Trigonal BeMg3Hg3Se7 from first principles

BeMg3Hg3Se7 was derived from BeCd3Hg3S7 (R3m; itself made from CdS by substitution) by replacing Cd by Mg, then replacing S by Se.

Method
The geometry is from LDA (VASP, 450 eV cutoff) under symmetry constraints. Values from the machine-learned potential SevenNet-0 follow a separate relaxation.

Computing times, on virtual CPUs of a shared server
Method | k-points | One run
LDA (VASP) | 7×7×7 | 4.8 min on 6 CPUs
SevenNet-0 | n/a | under 1 s on 1 CPU
One run is the wall time to compute the 14-atom cell from scratch, at fixed geometry with those k-points, plus any analysis of its bands, orbitals and charges, which differs between methods.

Spin-orbit coupling is left out of the properties listed below, though the crystal holds Hg.

Structure
The crystal is trigonal, R3m (No. 160, hexagonal axes), with a = 4.141 Å, c = 71.629 Å. Its sites are Be 3a (0, 0, 0.5694); Se 3a (0, 0, 0.9618), 3a (0, 0, 0.2440), 3a (0, 0, 0.5388), 3a (0, 0, 0.8248), 3a (0, 0, 0.1105), 3a (0, 0, 0.3929), 3a (0, 0, 0.6792); Mg 3a (0, 0, 0.8601), 3a (0, 0, 0.1459), 3a (0, 0, 0.7147); Hg 3a (0, 0, 0.9980), 3a (0, 0, 0.2805), 3a (0, 0, 0.4292). Mg has 4 Se at 2.53 to 2.55 Å; Be has 4 Se at 2.19 to 2.46 Å; Hg has 4 Se at 2.59 to 2.62 Å.

Properties
Band gap (eV): LDA gives 0.07
Formation energy (eV/atom): LDA gives −0.667, SevenNet-0 gives −0.675
Volume per atom (Å³): LDA gives 25.33, SevenNet-0 gives 27.20

The LDA gap is so narrow that the bands may be crossed or inverted.

Stability
At 0 K, SevenNet-0 finds a vibration that is very soft or unstable.